Relaxed structures: MgFe2O3

Hydrostatic pressure was applied to MgFe2O3. The atoms and the lattice relaxed at each pressure.

MgFe2O3 (C2/m), spin-polarized, not the ground state, relaxed in r2SCAN (our DFT code):
{"group": "C2/m", "cell": {"a": 5.144, "b": 9.105, "c": 2.955, "beta": 122.95}, "sites": [["Fe", "4g", 0, 0.3276, 0], ["Mg", "2a", 0, 0, 0], ["O", "2d", 0, 0.5, 0.5], ["O", "4h", 0, 0.1589, 0.5]]}

MgFe2O3 (C2/m), spin-polarized, not the ground state, relaxed in N12 (VASP):
{"group": "C2/m", "cell": {"a": 5.0, "b": 8.931, "c": 2.93, "beta": 122.44}, "sites": [["Fe", "4g", 0, 0.3231, 0], ["Mg", "2a", 0, 0, 0], ["O", "2d", 0, 0.5, 0.5], ["O", "4h", 0, 0.1582, 0.5]]}

MgFe2O3 (C2/m), spin-polarized, not the ground state, relaxed in r2SCAN+rVV10 (our DFT code):
{"group": "C2/m", "cell": {"a": 5.12, "b": 9.084, "c": 2.948, "beta": 122.93}, "sites": [["Fe", "4g", 0, 0.3275, 0], ["Mg", "2a", 0, 0, 0], ["O", "2d", 0, 0.5, 0.5], ["O", "4h", 0, 0.1588, 0.5]]}

MgFe2O3 (C2/m), at 1.5 GPa, spin-polarized, not the ground state, relaxed in r2SCAN (our DFT code):
{"group": "C2/m", "cell": {"a": 5.124, "b": 9.085, "c": 2.948, "beta": 122.94}, "sites": [["Fe", "4g", 0, 0.3276, 0], ["Mg", "2a", 0, 0, 0], ["O", "2d", 0, 0.5, 0.5], ["O", "4h", 0, 0.1588, 0.5]]}

MgFe2O3 (C2/m), at 1.5 GPa, spin-polarized, not the ground state, relaxed in PBEsol (our DFT code):
{"group": "C2/m", "cell": {"a": 5.001, "b": 8.979, "c": 2.945, "beta": 122.15}, "sites": [["Fe", "4g", 0, 0.3229, 0], ["Mg", "2a", 0, 0, 0], ["O", "2d", 0, 0.5, 0.5], ["O", "4h", 0, 0.1595, 0.5]]}

MgFe2O3 (C2/m), at 1.5 GPa, spin-polarized, not the ground state, relaxed in N12 (VASP):
{"group": "C2/m", "cell": {"a": 4.983, "b": 8.913, "c": 2.922, "beta": 122.42}, "sites": [["Fe", "4g", 0, 0.323, 0], ["Mg", "2a", 0, 0, 0], ["O", "2d", 0, 0.5, 0.5], ["O", "4h", 0, 0.158, 0.5]]}

MgFe2O3 (C2/m), at 1.5 GPa, spin-polarized, not the ground state, relaxed in r2SCAN+rVV10 (our DFT code):
{"group": "C2/m", "cell": {"a": 5.099, "b": 9.064, "c": 2.941, "beta": 122.91}, "sites": [["Fe", "4g", 0, 0.3274, 0], ["Mg", "2a", 0, 0, 0], ["O", "2d", 0, 0.5, 0.5], ["O", "4h", 0, 0.1586, 0.5]]}

MgFe2O3 (C2/m), at 3 GPa, spin-polarized, not the ground state, relaxed in r2SCAN (our DFT code):
{"group": "C2/m", "cell": {"a": 5.101, "b": 9.065, "c": 2.941, "beta": 122.91}, "sites": [["Fe", "4g", 0, 0.3275, 0], ["Mg", "2a", 0, 0, 0], ["O", "2d", 0, 0.5, 0.5], ["O", "4h", 0, 0.1586, 0.5]]}

MgFe2O3 (C2/m), at 3 GPa, spin-polarized, not the ground state, relaxed in PBEsol (our DFT code):
{"group": "C2/m", "cell": {"a": 4.985, "b": 8.957, "c": 2.937, "beta": 122.12}, "sites": [["Fe", "4g", 0, 0.3229, 0], ["Mg", "2a", 0, 0, 0], ["O", "2d", 0, 0.5, 0.5], ["O", "4h", 0, 0.1594, 0.5]]}

MgFe2O3 (C2/m), at 3 GPa, spin-polarized, not the ground state, relaxed in N12 (VASP):
{"group": "C2/m", "cell": {"a": 4.968, "b": 8.894, "c": 2.914, "beta": 122.39}, "sites": [["Fe", "4g", 0, 0.323, 0], ["Mg", "2a", 0, 0, 0], ["O", "2d", 0, 0.5, 0.5], ["O", "4h", 0, 0.1579, 0.5]]}

MgFe2O3 (C2/m), at 3 GPa, spin-polarized, not the ground state, relaxed in r2SCAN+rVV10 (our DFT code):
{"group": "C2/m", "cell": {"a": 5.08, "b": 9.044, "c": 2.935, "beta": 122.89}, "sites": [["Fe", "4g", 0, 0.3273, 0], ["Mg", "2a", 0, 0, 0], ["O", "2d", 0, 0.5, 0.5], ["O", "4h", 0, 0.1585, 0.5]]}

MgFe2O3 (C2/m), at 4.5 GPa, spin-polarized, not the ground state, relaxed in r2SCAN (our DFT code):
{"group": "C2/m", "cell": {"a": 5.083, "b": 9.046, "c": 2.934, "beta": 122.89}, "sites": [["Fe", "4g", 0, 0.3274, 0], ["Mg", "2a", 0, 0, 0], ["O", "2d", 0, 0.5, 0.5], ["O", "4h", 0, 0.1585, 0.5]]}

MgFe2O3 (C2/m), at 4.5 GPa, spin-polarized, not the ground state, relaxed in PBEsol (our DFT code):
{"group": "C2/m", "cell": {"a": 4.969, "b": 8.936, "c": 2.929, "beta": 122.09}, "sites": [["Fe", "4g", 0, 0.3228, 0], ["Mg", "2a", 0, 0, 0], ["O", "2d", 0, 0.5, 0.5], ["O", "4h", 0, 0.1593, 0.5]]}

MgFe2O3 (C2/m), at 4.5 GPa, spin-polarized, not the ground state, relaxed in N12 (VASP):
{"group": "C2/m", "cell": {"a": 4.95, "b": 8.879, "c": 5.244, "beta": 110.52}, "sites": [["Fe", "4g", 0, 0.3228, 0], ["Fe", "4h", 0, 0.1771, 0.5], ["Mg", "2a", 0, 0, 0], ["Mg", "2d", 0, 0.5, 0.5], ["O", "4i", 0.2496, 0.5, 0.2498], ["O", "8j", 0.2496, 0.1578, 0.25]]}

MgFe2O3 (C2/m), at 4.5 GPa, spin-polarized, not the ground state, relaxed in r2SCAN+rVV10 (our DFT code):
{"group": "C2/m", "cell": {"a": 5.063, "b": 9.025, "c": 2.928, "beta": 122.87}, "sites": [["Fe", "4g", 0, 0.3273, 0], ["Mg", "2a", 0, 0, 0], ["O", "2d", 0, 0.5, 0.5], ["O", "4h", 0, 0.1583, 0.5]]}
